Relaxed structures: Ru6Pt

Films of Ru6Pt with (100) faces were cut to different thicknesses. Each has the bulk's composition, and bare surfaces. Indices refer to the conventional cell of the ordered crystal (C2/m). On the cubic axes of the simpler crystal in which Ru and Pt aren't told apart, (100) is of the type {221}. The in-plane lattice was held at the bulk's, and all atoms relaxed.

The (100) surface of Ru6Pt (C2/m), 4.4 Å film, relaxed in PBEsol:
7
Lattice="2.6728 0 0 0 8.05 0 0 0 16.8264" pbc="T T F"
Ru 1.336 1.015 6.642
Ru 0 3.074 7.266
Ru 1.336 5.313 7.84
Pt 0 7.602 8.413
Ru 1.336 1.842 8.986
Ru 0 4.08 9.56
Ru 1.336 6.14 10.185

The (100) surface of Ru6Pt (C2/m), 8.8 Å film, relaxed in PBEsol:
14
Lattice="2.6728 0 0 0 8.05 0 0 0 21.2457" pbc="T T F"
Ru 1.336 1.071 6.605
Ru 0 3.117 7.262
Ru 1.336 5.311 7.879
Pt 0 7.587 8.32
Ru 1.336 1.828 9.062
Ru 0 4.032 9.641
Ru 1.336 6.239 10.324
Ru 0 0.468 10.921
Ru 1.336 2.675 11.605
Ru 0 4.879 12.183
Pt 1.336 7.17 12.926
Ru 0 1.396 13.367
Ru 1.336 3.59 13.983
Ru 0 5.636 14.64

The (100) surface of Ru6Pt (C2/m), 13.3 Å film, relaxed in PBEsol:
21
Lattice="2.6728 0 0 0 8.05 0 0 0 25.665" pbc="T T F"
Ru 1.336 1.067 6.609
Ru 0 3.113 7.266
Ru 1.336 5.289 7.873
Pt 0 7.571 8.31
Ru 1.336 1.808 9.069
Ru 0 4.023 9.666
Ru 1.336 6.239 10.302
Ru 0 0.489 10.911
Ru 1.336 2.7 11.594
Ru 0 4.897 12.189
Pt 1.336 7.155 12.832
Ru 0 1.362 13.476
Ru 1.336 3.559 14.071
Ru 0 5.771 14.754
Ru 1.336 0.021 15.363
Ru 0 2.236 15.999
Ru 1.336 4.451 16.596
Pt 0 6.738 17.355
Ru 1.336 0.97 17.792
Ru 0 3.146 18.399
Ru 1.336 5.192 19.056
